Relaxed structures: CdHg3ZnTe5

In CdHg3ZnTe5, one Hg atom in 9 (site 2 of 3) was replaced by Al, Ga or Bi. All runs used one cell of 30 atoms, in which the atoms and the lattice relaxed.

CdHg3ZnTe5 (C2), relaxed in r2SCAN:
{"group": "C2", "cell": {"a": 6.46, "b": 32.536, "c": 4.566, "beta": 134.96}, "sites": [["Cd", "2a", 0, 0.5954, 0], ["Hg", "2a", 0, 0.1984, 0], ["Hg", "2a", 0, 0.4047, 0], ["Hg", "2a", 0, 0.8016, 0], ["Te", "2b", 0, 0.1466, 0.5], ["Te", "2b", 0, 0.3531, 0.5], ["Te", "2b", 0, 0.5438, 0.5], ["Te", "2b", 0, 0.7499, 0.5], ["Te", "2b", 0, 0.9565, 0.5], ["Zn", "2a", 0, 0.0001, 0]]}

CdHg3ZnTe5 (C2), relaxed in PBEsol:
{"group": "C2", "cell": {"a": 6.401, "b": 32.24, "c": 4.526, "beta": 134.96}, "sites": [["Cd", "2a", 0, 0.5955, 0], ["Hg", "2a", 0, 0.1983, 0], ["Hg", "2a", 0, 0.4047, 0], ["Hg", "2a", 0, 0.8015, 0], ["Te", "2b", 0, 0.1466, 0.5], ["Te", "2b", 0, 0.3531, 0.5], ["Te", "2b", 0, 0.5439, 0.5], ["Te", "2b", 0, 0.7499, 0.5], ["Te", "2b", 0, 0.9564, 0.5], ["Zn", "2a", 0, 0.0002, 0]]}

Al substituting for Hg (site 2 of 3) in CdHg3ZnTe5 (C2), 1 in 9, relaxed in r2SCAN:
30
Lattice="4.541 4.5868 0 4.5454 -9.1781 0 2.2705 2.2934 -16.2772" pbc="T T T"
Zn 6.813 2.292 -16.274
Te 4.552 -2.312 -14.846
Te 9.086 -2.297 -14.846
Te 4.533 2.309 -14.846
Cd 9.064 -4.584 -13.166
Cd 4.542 -0.001 -13.198
Cd 9.107 -0.01 -13.166
Te 6.817 0.034 -11.501
Te 6.809 4.55 -11.501
Te 6.815 -4.591 -11.439
Hg 6.74 -6.939 -9.848
Hg 6.89 -2.242 -9.848
Hg 6.813 2.292 -9.776
Te 9.086 -2.297 -8.072
Te 4.572 -2.131 -8.038
Te 4.512 2.128 -8.038
Hg 4.532 -4.536 -6.474
Al 4.542 -0.001 -6.465
Hg 4.553 4.533 -6.474
Te 2.413 0.015 -4.881
Te 6.672 -0.018 -4.881
Te 6.815 -4.591 -4.787
Hg 2.272 -2.295 -3.165
Hg 6.773 -2.327 -3.102
Hg 2.312 2.324 -3.102
Te 4.545 -6.884 -1.447
Te 4.51 -2.301 -1.407
Te 4.575 2.298 -1.407
Zn 4.542 -9.165 -0.011
Zn 4.548 -4.603 -0.011

Al substituting for Hg (site 2 of 3) in CdHg3ZnTe5 (C2), 1 in 9, relaxed in PBEsol:
30
Lattice="4.497 4.5473 0 4.5013 -9.099 0 2.2485 2.2736 -16.1134" pbc="T T T"
Zn 6.747 2.272 -16.109
Te 4.508 -2.293 -14.691
Te 8.998 -2.277 -14.692
Te 4.489 2.29 -14.691
Cd 4.498 -0.001 -13.066
Cd 8.976 -4.543 -13.032
Cd 9.019 -0.012 -13.032
Te 6.749 0.027 -11.384
Te 6.745 4.518 -11.384
Te 6.749 -4.551 -11.321
Hg 6.797 -2.228 -9.74
Hg 2.199 2.225 -9.74
Hg 6.747 2.272 -9.696
Te 8.998 -2.277 -8.004
Te 4.519 -2.136 -7.967
Te 4.478 2.133 -7.967
Hg 4.487 -4.512 -6.409
Al 4.498 -0.001 -6.404
Hg 4.51 4.509 -6.409
Te 2.375 0.015 -4.819
Te 6.622 -0.018 -4.819
Te 6.749 -4.551 -4.741
Hg 2.25 -2.275 -3.129
Hg 6.709 -2.301 -3.076
Hg 2.288 2.298 -3.076
Te 4.501 -6.825 -1.435
Te 4.468 -2.281 -1.394
Te 4.529 2.278 -1.394
Zn 4.498 -9.085 -0.01
Zn 4.504 -4.564 -0.01

Ga substituting for Hg (site 2 of 3) in CdHg3ZnTe5 (C2), 1 in 9, relaxed in r2SCAN:
30
Lattice="4.5713 4.5561 0 4.5756 -9.1164 0 2.2856 2.278 -16.282" pbc="T T T"
Zn 6.858 2.277 -16.273
Te 4.576 -2.284 -14.859
Te 9.146 -2.282 -14.866
Te 4.569 2.281 -14.859
Cd 9.15 -4.554 -13.172
Cd 4.573 -0.001 -13.17
Cd 9.142 -0.009 -13.172
Te 6.861 -4.56 -11.506
Te 6.86 0.014 -11.498
Te 6.857 4.539 -11.498
Hg 6.845 -2.271 -9.829
Hg 2.3 2.269 -9.829
Hg 6.858 2.277 -9.768
Te 9.146 -2.282 -8.175
Te 4.584 -2.19 -8.06
Te 4.561 2.187 -8.06
Hg 4.56 -4.573 -6.471
Hg 4.585 4.57 -6.471
Ga 4.573 -0.001 -6.436
Te 6.861 -4.56 -4.81
Te 2.363 0.005 -4.843
Te 6.782 -0.008 -4.843
Hg 2.287 -2.279 -3.117
Hg 6.83 -2.298 -3.104
Hg 2.316 2.295 -3.104
Te 4.575 -6.838 -1.456
Te 4.562 -2.284 -1.417
Te 4.583 2.281 -1.417
Zn 4.576 -9.1 -0.004
Zn 4.574 -4.575 -0.004

Ga substituting for Hg (site 2 of 3) in CdHg3ZnTe5 (C2), 1 in 9, relaxed in PBEsol:
30
Lattice="4.5251 4.5211 0 4.5273 -9.0445 0 2.2625 2.2606 -16.1172" pbc="T T T"
Zn 6.788 2.26 -16.108
Te 4.529 -2.265 -14.702
Te 9.052 -2.262 -14.71
Te 4.522 2.263 -14.702
Cd 9.056 -4.518 -13.038
Cd 4.526 -0.001 -13.036
Cd 9.048 -0.007 -13.038
Te 6.789 -4.523 -11.387
Te 6.79 0.015 -11.378
Te 6.787 4.505 -11.378
Hg 6.776 -2.253 -9.733
Hg 2.275 2.252 -9.733
Hg 6.788 2.26 -9.674
Te 9.052 -2.262 -8.09
Te 4.537 -2.184 -7.987
Te 4.515 2.183 -7.987
Hg 4.509 -4.534 -6.412
Ga 4.526 -0.001 -6.372
Hg 4.543 4.533 -6.412
Te 6.789 -4.523 -4.766
Te 2.328 0.005 -4.781
Te 6.723 -0.006 -4.781
Hg 2.263 -2.261 -3.083
Hg 6.758 -2.281 -3.08
Hg 2.294 2.28 -3.08
Te 4.527 -6.784 -1.447
Te 4.517 -2.266 -1.401
Te 4.535 2.265 -1.401
Zn 4.528 -9.025 -0.004
Zn 4.526 -4.542 -0.004

Bi substituting for Hg (site 2 of 3) in CdHg3ZnTe5 (C2), 1 in 9, relaxed in r2SCAN:
30
Lattice="4.5648 4.6034 0 4.5479 -9.1899 0 2.2824 2.3017 -16.6151" pbc="T T T"
Zn 6.837 -2.29 -16.574
Zn 2.282 2.302 -16.574
Zn 6.842 2.307 -16.582
Te 4.551 -2.288 -15.149
Te 9.116 -2.288 -15.14
Te 4.567 2.3 -15.149
Cd 4.559 0.006 -13.482
Cd 9.108 0.02 -13.479
Cd 4.575 4.594 -13.479
Te 6.833 -4.589 -11.803
Te 6.832 -0.057 -11.789
Te 6.851 4.671 -11.789
Hg 6.842 2.307 -10.263
Hg 6.703 -6.839 -10.074
Hg 6.963 -2.339 -10.074
Te 4.544 -2.511 -8.502
Te 4.575 2.522 -8.502
Te 9.116 -2.288 -8.233
Bi 4.559 0.006 -6.842
Hg 4.5 -4.602 -6.502
Hg 4.619 4.613 -6.502
Te 6.833 -4.589 -4.863
Te 2.283 -0.01 -4.738
Te 6.835 0.021 -4.738
Hg 6.806 -6.829 -3.11
Hg 6.86 -2.35 -3.11
Hg 2.277 -2.296 -2.994
Te 4.551 -6.891 -1.381
Te 4.597 -2.299 -1.367
Te 4.522 2.311 -1.367

Bi substituting for Hg (site 2 of 3) in CdHg3ZnTe5 (C2), 1 in 9, relaxed in PBEsol:
30
Lattice="4.5343 4.5657 0 4.5311 -9.1283 0 2.2671 2.2828 -16.3748" pbc="T T T"
Zn 6.799 -2.282 -16.336
Zn 2.267 2.284 -16.336
Zn 6.8 2.284 -16.342
Te 4.53 -2.28 -14.929
Te 9.066 -2.28 -14.922
Te 4.537 2.282 -14.929
Cd 4.533 0.001 -13.288
Cd 9.063 0.009 -13.281
Cd 4.538 4.559 -13.281
Te 6.799 -4.563 -11.625
Te 6.795 -0.034 -11.623
Te 6.806 4.602 -11.623
Hg 6.8 2.284 -10.061
Hg 6.694 -6.824 -9.95
Hg 6.904 -2.303 -9.95
Te 4.535 -2.483 -8.362
Te 4.531 2.485 -8.362
Te 9.066 -2.28 -8.151
Bi 4.533 0.001 -6.658
Hg 4.522 -4.594 -6.442
Hg 9.076 -4.532 -6.442
Te 6.799 -4.563 -4.781
Te 2.221 0 -4.674
Te 6.846 0.002 -4.674
Hg 6.785 -6.784 -3.052
Hg 6.812 -2.342 -3.052
Hg 2.266 -2.282 -2.979
Te 4.532 -6.846 -1.366
Te 4.559 -2.286 -1.356
Te 4.508 2.288 -1.356
